Crystal record: Mo3SnS6Te2 (P3m1)

This crystal was built from Mo3VS6Te2 (P3m1; itself made from MoS2 by substitution) by replacing V by Sn.

Method
We optimised the atoms and lattice with plane-wave PBE+D3(BJ) in GPAW, keeping the symmetry.

Computing times, on virtual CPUs of a shared server
Method | k-points | One run
PBE+D3(BJ) (GPAW) | 11×11×1 | 2 min on 6 CPUs
LAK (VASP) | 11×11×1 | not given
One run is the wall time to compute the 12-atom cell from scratch, at fixed geometry with those k-points, plus any analysis of its bands, orbitals and charges, which differs between methods.

A machine-learned potential finds that this structure, once disturbed, distorts and gains at least 16 meV per atom. The density of states is a broadened average over interpolated bands, and can be 20% or more from the value at the Fermi level itself. The formation energy's elemental references include the S8 molecule.

Structure
data_Mo3SnS6Te2
_symmetry_space_group_name_H-M 'P3m1'
_symmetry_Int_Tables_number 156
_cell_length_a 3.242
_cell_length_b 3.242
_cell_length_c 26.53
_cell_angle_alpha 90
_cell_angle_beta 90
_cell_angle_gamma 120
loop_
_atom_site_label
_atom_site_fract_x
_atom_site_fract_y
_atom_site_fract_z
S1 0.6667 0.3333 0.1673
S2 0.3333 0.6667 0.4743
S3 0.3333 0.6667 0.807
S4 0.6667 0.3333 0.6981
S5 0.3333 0.6667 0.9229
S6 0.6667 0.3333 0.5823
Sn1 0.6667 0.3333 0.4089
Mo1 0.3333 0.6667 0.111
Mo2 0.3333 0.6667 0.6403
Mo3 0.6667 0.3333 0.865
Te1 0.3333 0.6667 0.2852
Te2 0.6667 0.3333 0.0376

Properties
Method | Formation energy (eV/atom) | Volume per atom (Å³) | Density of states within 0.4 eV of E_F (states/eV per atom)
PBE+D3(BJ) | −0.633 | 20.12 | 0.21

It has no band gap in PBE+D3(BJ), and the states at the Fermi level are mainly S p, Te p and Mo d.